Crystal record: Lu2AuCu (Pmc21)

Lu2AuCu was modelled from La2AuCu (Pmc21) by replacing La by Lu.

Method
We optimised the atoms and lattice with plane-wave r2SCAN in our DFT code, keeping the symmetry. For comparison we relaxed it with the hybrid HSE06 (our DFT code), PBEsol (our DFT code) and the machine-learned potential PET-MAD-S 1.6.

Computing times, on virtual CPUs of a shared AMD EPYC server
Method | k-points | One run
r2SCAN (our DFT code) | 8×7×5 | 2.6 min on 1 CPU
r2SCAN (VASP) | 8×7×5 | not given
PBEsol (our DFT code) | 8×7×5 | 1.7 min on 2 CPUs
TM (VASP) | 8×7×5 | not given
r2SCAN+D3(BJ) (our DFT code) | 8×7×5 | 92 s on 1 CPU
HSE06 (our DFT code) | 7×6×4 | 74 s on 8 CPUs
HSEsol (our DFT code) | 7×6×4 | 96 s on 6 CPUs
PET-MAD-S 1.6 | n/a | under 1 s on 1 CPU
One run is the wall time to compute the 8-atom cell from scratch, at fixed geometry with those k-points, plus any analysis of its bands, orbitals and charges, which differs between methods.

HSE06 tends to make a metal's bands too wide and its moments too large, so a GGA is often nearer to measurement. The density of states is a broadened average over interpolated bands, and can be 20% or more from the value at the Fermi level itself.

Structure
{"space_group": "Pmc21 (No. 26)", "abc_angstrom": [4.498, 5.387, 6.992], "angles": [90, 90, 90], "sites": [["Cu", "2a", 0, 0.6061, 0.1436], ["Lu", "2a", 0, 0.1105, 0.9969], ["Lu", "2b", 0.5, 0.3958, 0.3639], ["Au", "2b", 0.5, 0.1076, 0.7139]]}

Properties
Method | Formation energy (eV/atom) | Volume per atom (Å³) | Bulk modulus (GPa) | Density of states at E_F (states/eV per atom)
r2SCAN | −0.605 | 21.18 | n/a | 0.70
HSE06 | −0.581 | 21.90 | n/a | 0.57
PBEsol | −0.554 | 20.66 | n/a | 0.74
PET-MAD-S 1.6 | −0.593 | 20.88 | 86 | n/a

It has no band gap in r2SCAN. It has none in HSE06 or HSEsol either.

Stability
At 0 K, PET-MAD-S 1.6 finds no imaginary vibration in a supercell of 64 atoms.